Relaxed structures: In5Al2P4As3

Biaxial strain was applied to In5Al2P4As3 in the (0001) plane. Positive strain is tensile. Indices refer to the conventional cell of the ordered crystal (R3m). The atoms and the rest of the lattice relaxed, so that the only stress is the imposed one.

In5Al2P4As3 (R3m), relaxed in HSE06:
{"group": "R3m", "cell": {"a": 4.146, "c": 71.24}, "sites": [["Al", "3a", 0, 0, 0.574], ["Al", "3a", 0, 0, 0.9981], ["As", "3a", 0, 0, 0.0325], ["As", "3a", 0, 0, 0.1791], ["As", "3a", 0, 0, 0.8967], ["In", "3a", 0, 0, 0.1422], ["In", "3a", 0, 0, 0.286], ["In", "3a", 0, 0, 0.4275], ["In", "3a", 0, 0, 0.7129], ["In", "3a", 0, 0, 0.8596], ["P", "3a", 0, 0, 0.3221], ["P", "3a", 0, 0, 0.4633], ["P", "3a", 0, 0, 0.6071], ["P", "3a", 0, 0, 0.7487]]}

In5Al2P4As3 (R3m), relaxed in r2SCAN+D4:
{"group": "R3m", "cell": {"a": 4.134, "c": 71.024}, "sites": [["Al", "3a", 0, 0, 0.5739], ["Al", "3a", 0, 0, 0.9981], ["As", "3a", 0, 0, 0.0324], ["As", "3a", 0, 0, 0.1792], ["As", "3a", 0, 0, 0.8968], ["In", "3a", 0, 0, 0.1422], ["In", "3a", 0, 0, 0.2861], ["In", "3a", 0, 0, 0.4275], ["In", "3a", 0, 0, 0.7129], ["In", "3a", 0, 0, 0.8597], ["P", "3a", 0, 0, 0.3221], ["P", "3a", 0, 0, 0.4634], ["P", "3a", 0, 0, 0.6071], ["P", "3a", 0, 0, 0.7486]]}

In5Al2P4As3 (R3m), relaxed in HISS:
{"group": "R3m", "cell": {"a": 4.122, "c": 70.817}, "sites": [["Al", "3a", 0, 0, 0.0018], ["Al", "3a", 0, 0, 0.4261], ["As", "3a", 0, 0, 0.1034], ["As", "3a", 0, 0, 0.8209], ["As", "3a", 0, 0, 0.9674], ["In", "3a", 0, 0, 0.1405], ["In", "3a", 0, 0, 0.287], ["In", "3a", 0, 0, 0.5725], ["In", "3a", 0, 0, 0.714], ["In", "3a", 0, 0, 0.8578], ["P", "3a", 0, 0, 0.2513], ["P", "3a", 0, 0, 0.3929], ["P", "3a", 0, 0, 0.5366], ["P", "3a", 0, 0, 0.6779]]}

In5Al2P4As3 (R3m), +0.8% biaxial strain in the (0001) plane, relaxed in HSE06:
{"group": "R3m", "cell": {"a": 4.179, "c": 70.931}, "sites": [["Al", "3a", 0, 0, 0.0019], ["Al", "3a", 0, 0, 0.4261], ["As", "3a", 0, 0, 0.1032], ["As", "3a", 0, 0, 0.8208], ["As", "3a", 0, 0, 0.9674], ["In", "3a", 0, 0, 0.1405], ["In", "3a", 0, 0, 0.2872], ["In", "3a", 0, 0, 0.5726], ["In", "3a", 0, 0, 0.7141], ["In", "3a", 0, 0, 0.8579], ["P", "3a", 0, 0, 0.2512], ["P", "3a", 0, 0, 0.3928], ["P", "3a", 0, 0, 0.5366], ["P", "3a", 0, 0, 0.6778]]}

In5Al2P4As3 (R3m), +0.8% biaxial strain in the (0001) plane, relaxed in PBEsol:
{"group": "R3m", "cell": {"a": 4.168, "c": 70.605}, "sites": [["Al", "3a", 0, 0, 0.002], ["Al", "3a", 0, 0, 0.4261], ["As", "3a", 0, 0, 0.1032], ["As", "3a", 0, 0, 0.8208], ["As", "3a", 0, 0, 0.9674], ["In", "3a", 0, 0, 0.1405], ["In", "3a", 0, 0, 0.2871], ["In", "3a", 0, 0, 0.5726], ["In", "3a", 0, 0, 0.714], ["In", "3a", 0, 0, 0.858], ["P", "3a", 0, 0, 0.2512], ["P", "3a", 0, 0, 0.3927], ["P", "3a", 0, 0, 0.5366], ["P", "3a", 0, 0, 0.6778]]}

In5Al2P4As3 (R3m), +0.8% biaxial strain in the (0001) plane, relaxed in r2SCAN:
{"group": "R3m", "cell": {"a": 4.181, "c": 70.938}, "sites": [["Al", "3a", 0, 0, 0.0019], ["Al", "3a", 0, 0, 0.4261], ["As", "3a", 0, 0, 0.1032], ["As", "3a", 0, 0, 0.8208], ["As", "3a", 0, 0, 0.9674], ["In", "3a", 0, 0, 0.1405], ["In", "3a", 0, 0, 0.2872], ["In", "3a", 0, 0, 0.5726], ["In", "3a", 0, 0, 0.7141], ["In", "3a", 0, 0, 0.8579], ["P", "3a", 0, 0, 0.2513], ["P", "3a", 0, 0, 0.3928], ["P", "3a", 0, 0, 0.5365], ["P", "3a", 0, 0, 0.6778]]}

In5Al2P4As3 (R3m), +0.8% biaxial strain in the (0001) plane, relaxed in r2SCAN+D4:
{"group": "R3m", "cell": {"a": 4.167, "c": 70.706}, "sites": [["Al", "3a", 0, 0, 0.5739], ["Al", "3a", 0, 0, 0.9981], ["As", "3a", 0, 0, 0.0326], ["As", "3a", 0, 0, 0.1792], ["As", "3a", 0, 0, 0.8969], ["In", "3a", 0, 0, 0.1421], ["In", "3a", 0, 0, 0.2859], ["In", "3a", 0, 0, 0.4274], ["In", "3a", 0, 0, 0.7128], ["In", "3a", 0, 0, 0.8595], ["P", "3a", 0, 0, 0.3222], ["P", "3a", 0, 0, 0.4635], ["P", "3a", 0, 0, 0.6072], ["P", "3a", 0, 0, 0.7487]]}

In5Al2P4As3 (R3m), +1.6% biaxial strain in the (0001) plane, relaxed in HSE06:
{"group": "R3m", "cell": {"a": 4.213, "c": 70.631}, "sites": [["Al", "3a", 0, 0, 0.5739], ["Al", "3a", 0, 0, 0.9981], ["As", "3a", 0, 0, 0.0328], ["As", "3a", 0, 0, 0.1793], ["As", "3a", 0, 0, 0.8968], ["In", "3a", 0, 0, 0.142], ["In", "3a", 0, 0, 0.2858], ["In", "3a", 0, 0, 0.4273], ["In", "3a", 0, 0, 0.7127], ["In", "3a", 0, 0, 0.8594], ["P", "3a", 0, 0, 0.3222], ["P", "3a", 0, 0, 0.4635], ["P", "3a", 0, 0, 0.6073], ["P", "3a", 0, 0, 0.7489]]}

In5Al2P4As3 (R3m), +1.6% biaxial strain in the (0001) plane, relaxed in PBEsol:
{"group": "R3m", "cell": {"a": 4.201, "c": 70.281}, "sites": [["Al", "3a", 0, 0, 0.5738], ["Al", "3a", 0, 0, 0.998], ["As", "3a", 0, 0, 0.0328], ["As", "3a", 0, 0, 0.1793], ["As", "3a", 0, 0, 0.8969], ["In", "3a", 0, 0, 0.1419], ["In", "3a", 0, 0, 0.2858], ["In", "3a", 0, 0, 0.4273], ["In", "3a", 0, 0, 0.7128], ["In", "3a", 0, 0, 0.8594], ["P", "3a", 0, 0, 0.3223], ["P", "3a", 0, 0, 0.4635], ["P", "3a", 0, 0, 0.6074], ["P", "3a", 0, 0, 0.7489]]}

In5Al2P4As3 (R3m), +1.6% biaxial strain in the (0001) plane, relaxed in r2SCAN:
{"group": "R3m", "cell": {"a": 4.214, "c": 70.635}, "sites": [["Al", "3a", 0, 0, 0.0019], ["Al", "3a", 0, 0, 0.4262], ["As", "3a", 0, 0, 0.1031], ["As", "3a", 0, 0, 0.8207], ["As", "3a", 0, 0, 0.9673], ["In", "3a", 0, 0, 0.1406], ["In", "3a", 0, 0, 0.2873], ["In", "3a", 0, 0, 0.5727], ["In", "3a", 0, 0, 0.7142], ["In", "3a", 0, 0, 0.858], ["P", "3a", 0, 0, 0.2512], ["P", "3a", 0, 0, 0.3928], ["P", "3a", 0, 0, 0.5365], ["P", "3a", 0, 0, 0.6777]]}

In5Al2P4As3 (R3m), +1.6% biaxial strain in the (0001) plane, relaxed in r2SCAN+D4:
{"group": "R3m", "cell": {"a": 4.2, "c": 70.396}, "sites": [["Al", "3a", 0, 0, 0.002], ["Al", "3a", 0, 0, 0.4262], ["As", "3a", 0, 0, 0.1031], ["As", "3a", 0, 0, 0.8207], ["As", "3a", 0, 0, 0.9673], ["In", "3a", 0, 0, 0.1406], ["In", "3a", 0, 0, 0.2873], ["In", "3a", 0, 0, 0.5727], ["In", "3a", 0, 0, 0.7142], ["In", "3a", 0, 0, 0.858], ["P", "3a", 0, 0, 0.2512], ["P", "3a", 0, 0, 0.3927], ["P", "3a", 0, 0, 0.5364], ["P", "3a", 0, 0, 0.6777]]}

In5Al2P4As3 (R3m), +2.4% biaxial strain in the (0001) plane, relaxed in HSE06:
{"group": "R3m", "cell": {"a": 4.246, "c": 70.34}, "sites": [["Al", "3a", 0, 0, 0.5738], ["Al", "3a", 0, 0, 0.9981], ["As", "3a", 0, 0, 0.0329], ["As", "3a", 0, 0, 0.1794], ["As", "3a", 0, 0, 0.8969], ["In", "3a", 0, 0, 0.1419], ["In", "3a", 0, 0, 0.2857], ["In", "3a", 0, 0, 0.4272], ["In", "3a", 0, 0, 0.7127], ["In", "3a", 0, 0, 0.8592], ["P", "3a", 0, 0, 0.3223], ["P", "3a", 0, 0, 0.4636], ["P", "3a", 0, 0, 0.6074], ["P", "3a", 0, 0, 0.7489]]}

In5Al2P4As3 (R3m), +2.4% biaxial strain in the (0001) plane, relaxed in PBEsol:
{"group": "R3m", "cell": {"a": 4.234, "c": 69.967}, "sites": [["Al", "3a", 0, 0, 0.5737], ["Al", "3a", 0, 0, 0.9979], ["As", "3a", 0, 0, 0.0329], ["As", "3a", 0, 0, 0.1794], ["As", "3a", 0, 0, 0.897], ["In", "3a", 0, 0, 0.1418], ["In", "3a", 0, 0, 0.2857], ["In", "3a", 0, 0, 0.4272], ["In", "3a", 0, 0, 0.7127], ["In", "3a", 0, 0, 0.8592], ["P", "3a", 0, 0, 0.3224], ["P", "3a", 0, 0, 0.4636], ["P", "3a", 0, 0, 0.6074], ["P", "3a", 0, 0, 0.749]]}

In5Al2P4As3 (R3m), +2.4% biaxial strain in the (0001) plane, relaxed in r2SCAN:
{"group": "R3m", "cell": {"a": 4.248, "c": 70.34}, "sites": [["Al", "3a", 0, 0, 0.5737], ["Al", "3a", 0, 0, 0.9981], ["As", "3a", 0, 0, 0.0328], ["As", "3a", 0, 0, 0.1794], ["As", "3a", 0, 0, 0.8969], ["In", "3a", 0, 0, 0.1419], ["In", "3a", 0, 0, 0.2857], ["In", "3a", 0, 0, 0.4272], ["In", "3a", 0, 0, 0.7126], ["In", "3a", 0, 0, 0.8592], ["P", "3a", 0, 0, 0.3223], ["P", "3a", 0, 0, 0.4636], ["P", "3a", 0, 0, 0.6073], ["P", "3a", 0, 0, 0.7489]]}

In5Al2P4As3 (R3m), +2.4% biaxial strain in the (0001) plane, relaxed in r2SCAN+D4:
{"group": "R3m", "cell": {"a": 4.233, "c": 70.094}, "sites": [["Al", "3a", 0, 0, 0.5737], ["Al", "3a", 0, 0, 0.998], ["As", "3a", 0, 0, 0.0328], ["As", "3a", 0, 0, 0.1794], ["As", "3a", 0, 0, 0.897], ["In", "3a", 0, 0, 0.1419], ["In", "3a", 0, 0, 0.2857], ["In", "3a", 0, 0, 0.4272], ["In", "3a", 0, 0, 0.7126], ["In", "3a", 0, 0, 0.8593], ["P", "3a", 0, 0, 0.3224], ["P", "3a", 0, 0, 0.4636], ["P", "3a", 0, 0, 0.6073], ["P", "3a", 0, 0, 0.7489]]}

In5Al2P4As3 (R3m), +2.4% biaxial strain in the (0001) plane, relaxed in HISS:
{"group": "R3m", "cell": {"a": 4.221, "c": 69.929}, "sites": [["Al", "3a", 0, 0, 0.0019], ["Al", "3a", 0, 0, 0.4263], ["As", "3a", 0, 0, 0.1032], ["As", "3a", 0, 0, 0.8207], ["As", "3a", 0, 0, 0.967], ["In", "3a", 0, 0, 0.1409], ["In", "3a", 0, 0, 0.2873], ["In", "3a", 0, 0, 0.5727], ["In", "3a", 0, 0, 0.7143], ["In", "3a", 0, 0, 0.8581], ["P", "3a", 0, 0, 0.251], ["P", "3a", 0, 0, 0.3926], ["P", "3a", 0, 0, 0.5364], ["P", "3a", 0, 0, 0.6777]]}

In5Al2P4As3 (R3m), +2.4% biaxial strain in the (0001) plane, other dimensions held, relaxed in HSE06 (doubtful: two programs disagree under PBEsol):
{"group": "R3m", "cell": {"a": 4.246, "c": 71.24}, "sites": [["Al", "3a", 0, 0, 0.5739], ["Al", "3a", 0, 0, 0.9982], ["As", "3a", 0, 0, 0.0328], ["As", "3a", 0, 0, 0.1793], ["As", "3a", 0, 0, 0.8968], ["In", "3a", 0, 0, 0.142], ["In", "3a", 0, 0, 0.2858], ["In", "3a", 0, 0, 0.4273], ["In", "3a", 0, 0, 0.7128], ["In", "3a", 0, 0, 0.8593], ["P", "3a", 0, 0, 0.3222], ["P", "3a", 0, 0, 0.4635], ["P", "3a", 0, 0, 0.6073], ["P", "3a", 0, 0, 0.7488]]}

In5Al2P4As3 (R3m), +2.4% biaxial strain in the (0001) plane, other dimensions held, relaxed in PBEsol (doubtful: two programs disagree under PBEsol):
{"group": "R3m", "cell": {"a": 4.234, "c": 70.937}, "sites": [["Al", "3a", 0, 0, 0.5738], ["Al", "3a", 0, 0, 0.9981], ["As", "3a", 0, 0, 0.0328], ["As", "3a", 0, 0, 0.1793], ["As", "3a", 0, 0, 0.8968], ["In", "3a", 0, 0, 0.1419], ["In", "3a", 0, 0, 0.2858], ["In", "3a", 0, 0, 0.4273], ["In", "3a", 0, 0, 0.7128], ["In", "3a", 0, 0, 0.8593], ["P", "3a", 0, 0, 0.3222], ["P", "3a", 0, 0, 0.4635], ["P", "3a", 0, 0, 0.6073], ["P", "3a", 0, 0, 0.7489]]}

In5Al2P4As3 (R3m), +2.4% biaxial strain in the (0001) plane, other dimensions held, relaxed in r2SCAN (doubtful: two programs disagree under PBEsol):
{"group": "R3m", "cell": {"a": 4.248, "c": 71.252}, "sites": [["Al", "3a", 0, 0, 0.5739], ["Al", "3a", 0, 0, 0.9982], ["As", "3a", 0, 0, 0.0328], ["As", "3a", 0, 0, 0.1793], ["As", "3a", 0, 0, 0.8968], ["In", "3a", 0, 0, 0.142], ["In", "3a", 0, 0, 0.2858], ["In", "3a", 0, 0, 0.4273], ["In", "3a", 0, 0, 0.7127], ["In", "3a", 0, 0, 0.8593], ["P", "3a", 0, 0, 0.3222], ["P", "3a", 0, 0, 0.4635], ["P", "3a", 0, 0, 0.6072], ["P", "3a", 0, 0, 0.7488]]}

In5Al2P4As3 (R3m), +2.4% biaxial strain in the (0001) plane, other dimensions held, relaxed in r2SCAN+D4:
{"group": "R3m", "cell": {"a": 4.233, "c": 71.024}, "sites": [["Al", "3a", 0, 0, 0.5738], ["Al", "3a", 0, 0, 0.9981], ["As", "3a", 0, 0, 0.0327], ["As", "3a", 0, 0, 0.1793], ["As", "3a", 0, 0, 0.8969], ["In", "3a", 0, 0, 0.142], ["In", "3a", 0, 0, 0.2858], ["In", "3a", 0, 0, 0.4273], ["In", "3a", 0, 0, 0.7127], ["In", "3a", 0, 0, 0.8594], ["P", "3a", 0, 0, 0.3222], ["P", "3a", 0, 0, 0.4635], ["P", "3a", 0, 0, 0.6072], ["P", "3a", 0, 0, 0.7488]]}
